Relaxed structures: AlIr

One point defect at a time was put into AlIr: Al vacancy; Ir vacancy; Al-on-Ir antisite. The perfect cell has 32 atoms. Its lattice was held, and the atoms relaxed.

A neutral Al vacancy in AlIr (Pm-3m), 32-atom cell, relaxed in r2SCAN (VASP):
{"group": "Fm-3m", "cell": {"a": 11.976}, "sites": [["Al", "4b", 0, 0, 0.5], ["Al", "8c", 0.25, 0.25, 0.25], ["Al", "24d", 0, 0.25, 0.25], ["Al", "24e", 0, 0, 0.245], ["Ir", "32f", 0.1242, 0.1242, 0.3758], ["Ir", "32f", 0.1255, 0.1255, 0.1255]]}

A neutral Ir vacancy in AlIr (Pm-3m), 32-atom cell, relaxed in r2SCAN (VASP):
{"group": "Fm-3m", "cell": {"a": 11.976}, "sites": [["Al", "32f", 0.1193, 0.1193, 0.1193], ["Al", "32f", 0.1252, 0.1252, 0.3748], ["Ir", "4b", 0, 0, 0.5], ["Ir", "8c", 0.25, 0.25, 0.25], ["Ir", "24d", 0, 0.25, 0.25], ["Ir", "24e", 0, 0, 0.2509]]}

A neutral Al-on-Ir antisite in AlIr (Pm-3m), 32-atom cell, relaxed in r2SCAN (VASP):
{"group": "Fm-3m", "cell": {"a": 11.976}, "sites": [["Al", "4a", 0, 0, 0], ["Al", "32f", 0.1242, 0.1242, 0.3758], ["Al", "32f", 0.127, 0.127, 0.127], ["Ir", "4b", 0, 0, 0.5], ["Ir", "8c", 0.25, 0.25, 0.25], ["Ir", "24d", 0, 0.25, 0.25], ["Ir", "24e", 0, 0, 0.2458]]}
